Relaxed structures: Cu

In pure Cu, one Cu atom in 27 was replaced by Mg, Fe or Zn. All runs used one cell of 27 atoms, in which the atoms and the lattice relaxed.

Mg substituting for Cu in Cu (Fm-3m), 1 in 27, relaxed in PBE (GPAW) (doubtful: the k-mesh, or the interpolation on it, may be too coarse):
{"group": "Fm-3m", "cell": {"a": 10.986}, "sites": [["Cu", "24e", 0, 0, 0.3329], ["Cu", "32f", 0.1667, 0.1667, 0.3333], ["Cu", "48h", 0, 0.1686, 0.1686], ["Mg", "4a", 0, 0, 0]]}

Fe substituting for Cu in Cu (Fm-3m), 1 in 27, spin-polarized, relaxed in PBE (GPAW) (doubtful: the k-mesh, or the interpolation on it, may be too coarse):
{"group": "Fm-3m", "cell": {"a": 10.936}, "sites": [["Cu", "24e", 0, 0, 0.3335], ["Cu", "32f", 0.1666, 0.1666, 0.3334], ["Cu", "48h", 0, 0.1666, 0.1666], ["Fe", "4a", 0, 0, 0]]}
